Relaxed structures: GaAlPSb

The outermost plane of Sb on both faces of a (11-20) film of GaAlPSb was replaced by N or Bi. The film has 16 atoms in its cell. They relaxed, at the in-plane lattice that an earlier step gave it.

A (11-20) film of GaAlPSb, about 8 Å thick (on the ordered crystal's own axes), relaxed in PBE (VASP):
16
Lattice="6.847 0 0 0 7.1747 0 0 0 19.2134" pbc="T T F"
Sb 0.898 3.452 5.953
P 4.331 5.975 6.665
Al 6.587 5.547 7.045
Ga 3.253 3.926 7.099
Al 6.767 2.542 8.312
Ga 3.67 0 8.619
P 4.366 2.386 8.552
Sb 0.943 0.088 8.662
Ga 3.67 3.587 10.594
Sb 0.943 3.676 10.551
P 4.366 5.973 10.661
Al 6.767 6.129 10.901
Ga 3.253 0.338 12.115
Al 6.587 1.96 12.169
P 4.331 2.388 12.548
Sb 0.898 7.04 13.26

A (11-20) film of GaAlPSb, about 8 Å thick (on the ordered crystal's own axes), with N for the outermost Sb, relaxed in PBE (VASP):
16
Lattice="6.847 0 0 0 7.1747 0 0 0 20.3059" pbc="T T F"
P 4.338 5.719 7.277
Al 6.654 5.282 7.734
N 0.945 3.846 7.808
Ga 2.865 3.95 7.915
Sb 0.97 0.129 8.931
P 4.369 2.381 9.025
Al 0.073 2.661 8.969
Ga 3.753 7.123 9.151
Ga 3.753 3.536 11.155
P 4.369 5.968 11.281
Al 0.073 6.248 11.337
Sb 0.97 3.716 11.375
Ga 2.865 0.362 12.391
N 0.945 0.259 12.498
Al 6.654 1.695 12.572
P 4.338 2.132 13.029

A (11-20) film of GaAlPSb, about 8 Å thick (on the ordered crystal's own axes), with Bi for the outermost Sb, relaxed in PBE (VASP):
16
Lattice="6.847 0 0 0 7.1747 0 0 0 20.3059" pbc="T T F"
Bi 0.884 3.422 6.374
P 4.334 5.989 7.216
Ga 3.276 3.92 7.623
Al 6.588 5.552 7.592
Al 6.759 2.543 8.846
P 4.365 2.389 9.106
Ga 3.666 0.008 9.169
Sb 0.941 0.091 9.226
Ga 3.666 3.596 11.137
Sb 0.941 3.678 11.08
P 4.365 5.977 11.2
Al 6.759 6.13 11.46
Ga 3.276 0.333 12.683
Al 6.588 1.965 12.714
P 4.334 2.402 13.09
Bi 0.884 7.009 13.932
